Computed properties of Li2CeYSe4 (C2/m)

Li2CeYSe4 was built from Na2CeYSe4 (C2/m; itself made from NaCeS2 by substitution) by replacing Na by Li.

The geometry is from PBEsol (420 eV cutoff) under symmetry constraints. Values from the machine-learned potential MACE-MPA-0 follow a separate relaxation.

Computing times, on virtual CPUs of a shared Intel Xeon (Granite Rapids) server
Method | k-points | One run
PBEsol | 9×9×5 | 70 s on 8 CPUs
MACE-MPA-0 | n/a | under 1 s on 1 CPU
One run is the wall time to compute the 8-atom cell from scratch, at fixed geometry with those k-points, plus any analysis of its bands, orbitals and charges, which differs between methods.

The density of states is a broadened average over interpolated bands, and can be 20% or more from the value at the Fermi level itself. Bulk Li2CeYSe4 was computed with parallel spins. At its relaxed geometry under PBEsol, the lower of two antiparallel starts ends within 15 meV per magnetic atom, so the true order is left open. A review of the runs doubts the spin moment per atom from PBEsol, as the smearing may have much effect on the result.

The crystal is monoclinic, C2/m (No. 12), with a = 12.953 Å, b = 4.078 Å, c = 7.081 Å, β = 100.4°. Its sites are Li 4i (0.7470, 0, 0.243); Se 4i (0.1306, 0, 0.369), 4i (0.3720, 0, 0.118); Y 2a (0, 0, 0); Ce 2d (0, 1/2, 1/2).

At 0 K, MACE-MPA-0 finds no imaginary vibration in a supercell of 64 atoms.

Property | Method and value
Formation energy (eV/atom) | PBEsol gives −1.632, MACE-MPA-0 gives −1.654
Spin moment per atom (μB) | PBEsol gives 0.12
Volume per atom (Å³) | PBEsol gives 23.00, MACE-MPA-0 gives 24.37
Bulk modulus (GPa) | MACE-MPA-0 gives 29
Density of states at E_F (states/eV per atom) | PBEsol gives 0.85

It has no band gap in PBEsol, and the states at the Fermi level are mainly Ce f.